Crystal record: BaAg2SiTeS2Se (Cm)

This crystal was built from BaAg2SiS3Se (Cm) by replacing 33.3% of the S by Te in an ordered pattern.

Structure relaxed by r2SCAN in our DFT code. Also run on that structure: the hybrid HSE06 (our DFT code). Relaxed separately: PBEsol (our DFT code).

Computing times, on virtual CPUs of a shared AMD EPYC server
Method | k-points | One run
r2SCAN (our DFT code) | 5×5×6 | 1.8 min on 1 CPU
PBEsol (our DFT code) | 5×5×6 | 70 s on 1 CPU
r2SCAN+D3(BJ) (GPAW) | 5×5×6 | not given
HSE06 (our DFT code) | 3×3×3 | 63 s on 1 CPU
DD-RSH-CAM (VASP) | 3×3×3 | not given
One run is the wall time to compute the 8-atom cell from scratch, at fixed geometry with those k-points, plus any analysis of its bands, orbitals and charges, which differs between methods. One run of DD-RSH-CAM (VASP) leaves out the run for its permittivity.

A machine-learned potential finds that this structure, once disturbed, distorts and gains at least 8 meV per atom. Spin-orbit coupling is left out of the properties listed below, though the crystal holds Te. The formation energy's elemental references include the S8 molecule. A review of the runs doubts the band gap, formation energy, harmonic-mean electron mass and volume per atom from BLYP (VASP), as this method may have relaxed the cell to another structure than the given one.

Property | Method and value
Band gap (eV) | r2SCAN gives 1.14, HSE06 gives 1.66, PBEsol gives 0.53
Formation energy (eV/atom) | r2SCAN gives −0.912, PBEsol gives −0.759
Volume per atom (Å³) | r2SCAN gives 26.15, PBEsol gives 24.91
Harmonic-mean electron mass (m_e) | r2SCAN gives 0.206, PBEsol gives 0.175

In r2SCAN the gap is indirect; the valence edge is mainly S p and Ag d. BLYP in the program VASP disagrees on the volume per atom, giving 29.53 Å³. The hybrid DD-RSH-CAM in the program VASP disagrees on the band gap, giving 2.10 eV.

At 0 K, r2SCAN finds a vibration that is very soft or unstable.

data_BaAg2SiTeS2Se
_symmetry_space_group_name_H-M 'Cm'
_symmetry_Int_Tables_number 8
_cell_length_a 8.357
_cell_length_b 9.693
_cell_length_c 6.574
_cell_angle_alpha 90
_cell_angle_beta 128.21
_cell_angle_gamma 90
loop_
_atom_site_label
_atom_site_fract_x
_atom_site_fract_y
_atom_site_fract_z
Si1 0.529 0 0.5152
Te1 0.1663 0 0.1055
S1 0.1625 0.3168 0.5058
Se1 0.5332 0 0.8663
Ag1 0.4857 0.2438 0.0005
Ba1 0.984 0 0.4691